Relaxed structures: SnGe6Si3

In SnGe6Si3, one Si atom in 9 (site 1 of 3) was replaced by B, P or As. All runs used one cell of 30 atoms, in which the atoms and the lattice relaxed.

B substituting for Si (site 1 of 3) in SnGe6Si3 (Cm), 1 in 9, relaxed in PBEsol:
30
Lattice="-6.6185 -5.9011 -0.0141 -6.6185 5.9011 -0.0141 4.8072 0 -8.5048" pbc="T T T"
Ge -8.332 0 -8.51
Si 0.537 -1.995 -7.904
Si -6.01 0 -7.932
Si 0.537 1.995 -7.904
Ge -5.45 -1.956 -6.656
Ge 1.128 0 -6.707
Ge -5.45 1.956 -6.656
Ge -2.995 -1.96 -6.449
Ge 3.58 0 -6.411
Ge -2.995 1.96 -6.449
Ge -2.295 -3.944 -5.16
Ge -2.295 3.944 -5.16
Ge -2.43 0 -5.1
Si -0.069 0 -4.61
Si -6.583 -1.748 -4.522
Si -6.583 1.748 -4.522
Si -6.074 -3.872 -3.507
B -6.076 0 -3.514
Si -6.074 3.872 -3.507
Ge -3.718 -3.933 -3.179
Ge -3.995 0 -3.194
Ge -3.718 3.933 -3.179
Sn -3.049 -1.92 -1.666
Sn -9.567 0 -1.68
Sn -3.049 1.92 -1.666
Ge -6.951 0 -1.577
Ge -7.075 -3.944 -1.334
Ge -7.075 3.944 -1.334
Ge -6.56 -1.918 -0.067
Ge -6.56 1.918 -0.067

P substituting for Si (site 1 of 3) in SnGe6Si3 (Cm), 1 in 9, relaxed in PBEsol:
30
Lattice="-6.6342 -6.0741 0.0192 -6.6342 6.0741 0.0192 4.8616 0 -8.541" pbc="T T T"
Si 0.601 -2.033 -7.902
Si -6.009 0 -7.904
Si 0.601 2.033 -7.902
Ge -5.425 -2.013 -6.693
Ge 1.176 0 -6.72
Ge -5.425 2.013 -6.693
Ge 3.641 0 -6.45
Ge -2.965 -2.029 -6.434
Ge -2.965 2.029 -6.434
Ge -2.341 -4.066 -5.169
Ge -2.37 0 -5.182
Ge -2.341 4.066 -5.169
Si -6.622 -2.022 -4.596
Si -0.02 0 -4.623
Si -6.622 2.022 -4.596
Si -6.067 -4.051 -3.477
P -6.068 0 -3.488
Si -6.067 4.051 -3.477
Ge -3.705 -4.046 -3.137
Ge -3.704 0 -3.11
Ge -3.705 4.046 -3.137
Sn -9.682 0 -1.66
Sn -3.056 -2.042 -1.64
Sn -3.056 2.042 -1.64
Ge -7.081 -4.07 -1.307
Ge -7.078 0 -1.298
Ge -7.081 4.07 -1.307
Ge -6.559 -2.046 -0.009
Ge -13.193 0 0.037
Ge -6.559 2.046 -0.009

As substituting for Si (site 1 of 3) in SnGe6Si3 (Cm), 1 in 9, relaxed in PBEsol:
30
Lattice="-6.6552 -6.0875 0.0138 -6.6552 6.0875 0.0138 4.87 0 -8.5705" pbc="T T T"
Si 0.605 -2.025 -7.945
Si -6.061 0 -7.939
Si 0.605 2.025 -7.945
Ge -5.458 -2.027 -6.748
Ge 1.19 0 -6.748
Ge -5.458 2.027 -6.748
Ge -2.996 -2.033 -6.457
Ge 3.654 0 -6.47
Ge -2.996 2.033 -6.457
Ge -2.371 -4.064 -5.194
Ge -2.364 0 -5.218
Ge -2.371 4.064 -5.194
Si -6.67 -2.101 -4.664
Si -0.013 0 -4.654
Si -6.67 2.101 -4.664
Si -6.086 -4.078 -3.492
As -6.085 0 -3.5
Si -6.086 4.078 -3.492
Ge -3.718 -4.058 -3.147
Ge -3.631 0 -3.116
Ge -3.718 4.058 -3.147
Sn -3.049 -2.056 -1.65
Sn -9.729 0 -1.659
Sn -3.049 2.056 -1.65
Ge -7.097 -4.068 -1.312
Ge -7.097 4.068 -1.312
Ge -7.136 0 -1.234
Ge -6.576 -2.053 0.011
Ge -13.249 0 0.022
Ge -6.576 2.053 0.011
